Relaxed structures: MgAgZn2Se4

One point defect at a time was put into MgAgZn2Se4: Ag-on-Mg antisite; Ar interstitial. The perfect cell has 32 atoms. Its lattice was held, and the atoms relaxed.

A neutral Ag-on-Mg antisite in MgAgZn2Se4 (I-42m), 32-atom cell, relaxed in r2SCAN:
{"group": "I-4m2", "cell": {"a": 7.978, "c": 24.533}, "sites": [["Ag", "2d", 0, 0.5, 0.75], ["Ag", "4e", 0, 0, 0.2529], ["Ag", "4f", 0, 0.5, 0.5003], ["Mg", "2a", 0, 0, 0], ["Mg", "2b", 0, 0, 0.5], ["Mg", "2c", 0, 0.5, 0.25], ["Se", "8i", 0, 0.2465, 0.9329], ["Se", "8i", 0, 0.2476, 0.4327], ["Se", "8i", 0, 0.2513, 0.1837], ["Se", "8i", 0, 0.2524, 0.6818], ["Zn", "16j", 0.2466, 0.2496, 0.1247]]}

A neutral Ag-on-Mg antisite in MgAgZn2Se4 (I-42m), 32-atom cell, relaxed in PBEsol:
{"group": "I-4m2", "cell": {"a": 7.917, "c": 24.407}, "sites": [["Ag", "2d", 0, 0.5, 0.75], ["Ag", "4e", 0, 0, 0.2526], ["Ag", "4f", 0, 0.5, 0.0001], ["Mg", "2a", 0, 0, 0], ["Mg", "2b", 0, 0, 0.5], ["Mg", "2c", 0, 0.5, 0.25], ["Se", "8i", 0, 0.2486, 0.1838], ["Se", "8i", 0, 0.2497, 0.9331], ["Se", "8i", 0, 0.2498, 0.4325], ["Se", "8i", 0, 0.252, 0.6828], ["Zn", "16j", 0.2478, 0.2493, 0.125]]}

A neutral Ar interstitial in MgAgZn2Se4 (I-42m), 32-atom cell, relaxed in r2SCAN:
33
Lattice="-5.6415 -5.6415 0 -5.6415 5.6415 0 -5.6415 0 -12.2664" pbc="T T T"
Mg -8.601 -2.682 -12.261
Ag -5.72 0.079 -12.08
Se -12.848 -1.4 -10.767
Se -9.883 1.565 -10.767
Se -9.88 -4.074 -10.511
Se -7.209 -1.403 -10.511
Zn -11.523 -2.748 -9.282
Zn -14.165 -0.061 -9.257
Zn -8.535 0.239 -9.282
Zn -11.222 2.882 -9.257
Se -10.532 -0.751 -7.897
Se -12.186 0.902 -7.87
Se -7.121 1.479 -7.756
Se -9.999 4.358 -7.747
Ar -8.537 -2.744 -7.545
Mg -5.752 0.11 -6.066
Ag -8.565 2.924 -6.125
Ag -7.026 -4.257 -5.157
Mg -10.071 -1.212 -5.229
Se -7.284 -1.342 -4.581
Se -4.298 1.643 -4.581
Se -9.957 1.395 -4.532
Se -7.037 4.315 -4.532
Zn -5.764 -2.755 -3.074
Zn -2.886 0.123 -3.074
Zn -8.512 0.131 -2.94
Zn -5.772 2.87 -2.941
Se -4.288 -1.354 -1.762
Se -7.09 -4.193 -1.633
Se -9.994 -1.289 -1.626
Se -7.161 1.52 -1.549
Mg -8.541 -2.742 -0.178
Ag -5.651 0.009 -0.024
